Relaxed structures: LiScPtSn

In LiScPtSn, every Sc atom was replaced by Y or La. Each began in the structure of LiScPtSn, and the atoms and the lattice relaxed within its symmetry.

LiScPtSn (F-43m), relaxed in PBEsol (GPAW):
{"group": "F-43m", "cell": {"a": 6.444}, "sites": [["Li", "4a", 0, 0, 0], ["Pt", "4b", 0, 0, 0.5], ["Sc", "4c", 0.25, 0.25, 0.25], ["Sn", "4d", 0.25, 0.25, 0.75]]}

LiScPtSn (F-43m), relaxed in AM05 (ABINIT):
{"group": "F-43m", "cell": {"a": 6.438}, "sites": [["Li", "4a", 0, 0, 0], ["Pt", "4b", 0, 0, 0.5], ["Sc", "4c", 0.25, 0.25, 0.25], ["Sn", "4d", 0.25, 0.25, 0.75]]}

LiScPtSn (F-43m), relaxed in rMS-RPBEl (VASP):
{"group": "F-43m", "cell": {"a": 6.501}, "sites": [["Li", "4a", 0, 0, 0], ["Pt", "4b", 0, 0, 0.5], ["Sc", "4c", 0.25, 0.25, 0.25], ["Sn", "4d", 0.25, 0.25, 0.75]]}

LiScPtSn (F-43m), relaxed in MS2 (GPAW):
{"group": "F-43m", "cell": {"a": 6.459}, "sites": [["Li", "4a", 0, 0, 0], ["Pt", "4b", 0, 0, 0.5], ["Sc", "4c", 0.25, 0.25, 0.25], ["Sn", "4d", 0.25, 0.25, 0.75]]}

LiYPtSn (F-43m), relaxed in PBEsol (GPAW):
{"group": "F-43m", "cell": {"a": 6.649}, "sites": [["Li", "4a", 0, 0, 0], ["Pt", "4b", 0, 0, 0.5], ["Sn", "4d", 0.25, 0.25, 0.75], ["Y", "4c", 0.25, 0.25, 0.25]]}

LiYPtSn (F-43m), relaxed in AM05 (ABINIT):
{"group": "F-43m", "cell": {"a": 6.645}, "sites": [["Li", "4a", 0, 0, 0], ["Pt", "4b", 0, 0, 0.5], ["Sn", "4d", 0.25, 0.25, 0.75], ["Y", "4c", 0.25, 0.25, 0.25]]}

LiYPtSn (F-43m), relaxed in rMS-RPBEl (VASP):
{"group": "F-43m", "cell": {"a": 6.704}, "sites": [["Li", "4a", 0, 0, 0], ["Pt", "4b", 0, 0, 0.5], ["Sn", "4d", 0.25, 0.25, 0.75], ["Y", "4c", 0.25, 0.25, 0.25]]}

LiYPtSn (F-43m), relaxed in MS2 (GPAW):
{"group": "F-43m", "cell": {"a": 6.666}, "sites": [["Li", "4a", 0, 0, 0], ["Pt", "4b", 0, 0, 0.5], ["Sn", "4d", 0.25, 0.25, 0.75], ["Y", "4c", 0.25, 0.25, 0.25]]}

LiLaPtSn (F-43m), relaxed in PBEsol (GPAW):
{"group": "F-43m", "cell": {"a": 6.88}, "sites": [["La", "4c", 0.25, 0.25, 0.25], ["Li", "4a", 0, 0, 0], ["Pt", "4b", 0, 0, 0.5], ["Sn", "4d", 0.25, 0.25, 0.75]]}

LiLaPtSn (F-43m), relaxed in AM05 (ABINIT):
{"group": "F-43m", "cell": {"a": 6.877}, "sites": [["La", "4c", 0.25, 0.25, 0.25], ["Li", "4a", 0, 0, 0], ["Pt", "4b", 0, 0, 0.5], ["Sn", "4d", 0.25, 0.25, 0.75]]}

LiLaPtSn (F-43m), relaxed in rMS-RPBEl (VASP):
{"group": "F-43m", "cell": {"a": 6.916}, "sites": [["La", "4c", 0.25, 0.25, 0.25], ["Li", "4a", 0, 0, 0], ["Pt", "4b", 0, 0, 0.5], ["Sn", "4d", 0.25, 0.25, 0.75]]}

LiLaPtSn (F-43m), held on the lattice of LiScPtSn, relaxed in r2SCAN (VASP):
{"group": "F-43m", "cell": {"a": 6.486}, "sites": [["La", "4c", 0.25, 0.25, 0.25], ["Li", "4a", 0, 0, 0], ["Pt", "4b", 0, 0, 0.5], ["Sn", "4d", 0.25, 0.25, 0.75]]}

LiLaPtSn (F-43m), held on the lattice of LiScPtSn, relaxed in PBEsol (GPAW):
{"group": "F-43m", "cell": {"a": 6.444}, "sites": [["La", "4c", 0.25, 0.25, 0.25], ["Li", "4a", 0, 0, 0], ["Pt", "4b", 0, 0, 0.5], ["Sn", "4d", 0.25, 0.25, 0.75]]}

LiLaPtSn (F-43m), held on the lattice of LiScPtSn, relaxed in AM05 (ABINIT):
{"group": "F-43m", "cell": {"a": 6.438}, "sites": [["La", "4c", 0.25, 0.25, 0.25], ["Li", "4a", 0, 0, 0], ["Pt", "4b", 0, 0, 0.5], ["Sn", "4d", 0.25, 0.25, 0.75]]}

LiLaPtSn (F-43m), held on the lattice of LiScPtSn, relaxed in rMS-RPBEl (VASP):
{"group": "F-43m", "cell": {"a": 6.501}, "sites": [["La", "4c", 0.25, 0.25, 0.25], ["Li", "4a", 0, 0, 0], ["Pt", "4b", 0, 0, 0.5], ["Sn", "4d", 0.25, 0.25, 0.75]]}

LiLaPtSn (F-43m), held on the lattice of LiScPtSn, relaxed in MS2 (GPAW):
{"group": "F-43m", "cell": {"a": 6.459}, "sites": [["La", "4c", 0.25, 0.25, 0.25], ["Li", "4a", 0, 0, 0], ["Pt", "4b", 0, 0, 0.5], ["Sn", "4d", 0.25, 0.25, 0.75]]}
